Relaxed structures: Rb4Fe2S5

One point defect at a time was put into Rb4Fe2S5: Fe vacancy (site 2 of 2); Rb vacancy (next to 6 S); Cu interstitial. The perfect cell has 44 atoms. Its lattice was held, and the atoms relaxed.

Rb4Fe2S5 (P-1), spin-polarized, not the ground state, relaxed in PBEsol:
{"group": "P-1", "cell": {"a": 7.368, "b": 8.34, "c": 10.204, "alpha": 77.93, "beta": 83.9, "gamma": 80.47}, "sites": [["Fe", "2i", 0.0867, 0.4156, 0.9049], ["Fe", "2i", 0.2627, 0.2346, 0.7252], ["Rb", "2i", 0.0578, 0.1085, 0.2564], ["Rb", "2i", 0.2093, 0.5754, 0.3676], ["Rb", "2i", 0.4065, 0.7907, 0.9884], ["Rb", "2i", 0.4191, 0.8314, 0.5829], ["S", "2i", 0.0815, 0.1579, 0.9073], ["S", "2i", 0.1534, 0.1947, 0.5429], ["S", "2i", 0.1905, 0.4567, 0.0815], ["S", "2i", 0.2579, 0.5011, 0.7268], ["S", "2i", 0.4569, 0.9063, 0.2578]]}

A neutral Fe vacancy (site 2 of 2) in Rb4Fe2S5 (P-1), 44-atom cell, spin-polarized, not the ground state, relaxed in PBEsol:
43
Lattice="-5.9858 8.2262 -0.0371 -0.3338 -6.2254 9.9613 8.7497 8.2232 0.0178" pbc="T T T"
S 2.251 3.776 0.662
S 0.726 6.981 0.892
Fe 0.452 4.859 1.01
S 7.98 7.255 0.98
Fe 1.525 13.357 1.047
S 3.424 12.285 1.09
S 4.766 8.073 2.363
Rb 2.167 9.685 2.506
Rb 1.035 1.291 2.6
S -2.336 7.607 2.608
Fe -0.346 6.675 2.785
Fe 6.646 7.047 2.75
S 6.317 4.832 2.888
S -0.301 4.484 2.975
Rb 3.063 5.423 3.43
Rb -2.677 2.484 3.833
Rb -4.919 5.665 3.778
Rb -0.864 10.184 3.922
S -1.117 -0.387 4.531
S 0.824 7.434 4.492
S 3.108 11.029 5.363
Rb 4.602 8.207 5.655
S 2.725 2.059 5.908
Rb -2.03 7.333 5.907
Rb 0.644 4.5 6.313
Rb 6.836 4.949 6.297
S 4.543 2.085 6.988
S 1.511 -2.563 7.124
S -2.49 2.511 7.111
Fe -4.471 3.46 7.081
Rb 0.112 0.567 7.442
Rb 1.432 8.871 7.428
S 3.469 6.041 7.654
S -5.582 3.026 8.933
Fe 0.65 -3.079 9.017
Fe 2.117 5.419 9.208
S 0.139 6.438 9.203
S 1.691 3.329 9.256
S -1.179 -2.051 9.422
Rb 3.489 0.345 9.634
Rb -3.776 0.196 9.709
Rb 5.175 3.768 9.696
Rb -1.555 3.649 9.933

A neutral Rb vacancy (next to 6 S) in Rb4Fe2S5 (P-1), 44-atom cell, spin-polarized, not the ground state, relaxed in PBEsol:
43
Lattice="-5.9858 8.2262 -0.0371 -0.3338 -6.2254 9.9613 8.7497 8.2232 0.0178" pbc="T T T"
Rb -1.454 9.663 0.085
Rb 5.925 10.058 0.117
S 2.178 3.888 0.767
S 3.418 12.191 0.762
S 7.786 7.074 0.913
Fe 1.559 13.201 0.903
Fe 0.334 4.987 0.984
S 0.716 7.11 0.971
Rb 0.894 1.31 2.513
Rb 2.214 9.641 2.545
S -2.428 7.87 2.629
S 6.475 4.631 2.747
S 4.811 7.91 2.685
S -0.741 4.628 2.824
Fe -0.524 6.828 2.776
Fe 6.704 6.815 2.787
Rb -4.613 5.524 3.481
Rb 2.759 5.443 3.693
Rb -2.476 2.22 4
Rb -1.017 10.417 4.127
S -0.937 -0.683 4.531
S 0.538 7.574 4.553
S 2.016 2.584 5.424
S 3.334 10.931 5.357
Rb -2.425 7.955 5.868
Rb 4.955 8.093 6.084
Rb -0.14 4.788 6.202
Rb 7.09 4.786 6.306
S -2.363 2.594 7.112
Fe -4.343 3.507 7.085
S 1.705 -2.529 7.169
Fe 3.037 3.334 7.223
S 3.257 5.542 7.168
Rb 0.121 0.643 7.421
S 4.969 2.287 7.412
Rb 1.653 8.811 7.452
S -5.484 3.176 8.924
Fe 0.746 -2.958 9.01
Fe 2.109 5.188 8.985
S 1.826 3.042 9.06
S 0.217 6.224 9.146
S -1.079 -1.903 9.22
Rb 3.768 0.277 9.883

A neutral Cu interstitial in Rb4Fe2S5 (P-1), 44-atom cell, spin-polarized, not the ground state, relaxed in PBEsol (doubtful):
45
Lattice="-5.9858 8.2262 -0.0371 -0.3338 -6.2254 9.9613 8.7497 8.2232 0.0178" pbc="T T T"
S 0.504 7.268 0.914
S 2.206 4.024 0.989
S 3.759 12.164 0.951
Fe 0.269 5.115 1.082
S 8.142 7.081 1.068
Fe 1.8 13.16 1.07
Rb 2.2 9.678 2.331
S 4.845 7.903 2.467
Rb 0.757 1.523 2.589
S -2.606 7.937 2.585
Fe 6.777 6.914 2.801
Fe -0.617 7.019 2.787
S 6.67 4.698 2.947
S -0.762 4.818 3.001
Rb 4.498 2.513 3.603
Rb -4.765 5.617 3.778
Rb 2.618 5.683 3.801
Rb -2.757 2.425 3.865
S -1.013 -0.407 4.532
S 0.484 7.939 4.563
S 1.961 2.833 5.447
Cu 0.925 9.957 5.472
S 2.963 10.868 5.452
Rb 4.738 8.146 5.687
Rb 3.491 -0.058 5.833
Rb -0.321 4.854 6.365
Rb 7.033 5.09 6.36
S 5.288 2.372 6.957
S -2.576 2.382 7.125
Fe 3.306 3.467 7.067
S 1.79 -2.519 7.221
Fe -4.516 3.448 7.16
S 3.578 5.708 7.307
Rb 0.154 0.711 7.449
Rb 1.82 8.551 7.888
S 2.327 2.932 8.994
S -5.542 3.133 9.138
Fe 2.42 5.128 9.115
Fe 0.748 -2.877 9.178
S -1.171 -1.858 9.31
S 0.365 6.024 9.335
Rb 3.889 0.061 9.788
Rb -3.613 0.273 9.802
Rb 5.751 3.618 9.903
Rb -1.963 3.687 9.916

A neutral Cu interstitial in Rb4Fe2S5 (P-1), 44-atom cell, spin-polarized, not the ground state, relaxed in r2SCAN (doubtful):
45
Lattice="-6.0924 8.3394 -0.0003 -0.3658 -6.2849 10.1141 8.9274 8.3524 0.0276" pbc="T T T"
Rb 4.488 6.343 0.023
S 2.327 4.1 1.047
Fe 0.272 5.164 1.049
S 0.328 7.473 0.954
S 8.059 7.215 1.069
S 3.901 12.287 1.063
Fe 1.805 13.278 1.158
Rb 2.196 9.791 2.322
Rb 0.68 1.594 2.601
S 4.82 8.056 2.709
S -2.794 8.095 2.779
Fe 6.801 7.12 3.025
Fe -0.773 7.248 2.964
S 6.784 4.764 3.141
S -0.78 4.935 3.127
Rb 4.528 2.609 3.535
Rb -2.885 2.53 3.847
Rb -4.916 5.748 3.852
Rb 2.583 5.802 3.865
S -1.033 -0.319 4.69
S 0.445 8.143 4.693
S 2.032 2.822 5.49
Cu 1.023 10.141 5.534
S 3.069 11.015 5.544
Rb 4.918 8.286 5.938
Rb 3.546 -0.049 6.023
Rb -0.276 4.913 6.441
Rb 7.236 5.215 6.464
S 5.493 2.451 6.972
Fe 3.452 3.428 7.053
S -2.536 2.491 7.17
Fe -4.516 3.463 7.201
S -4.258 5.798 7.242
S 3.549 5.762 7.313
Rb 0.181 0.767 7.642
Rb 1.856 8.702 8.063
S 2.608 2.906 9.127
S -5.509 3.176 9.239
Fe 0.774 -2.847 9.294
Fe 2.491 5.201 9.285
S -1.296 -1.879 9.383
S 0.348 6.044 9.478
Rb -3.639 0.276 10.104
Rb 5.874 3.692 10.06
Rb -2.091 3.77 10.073
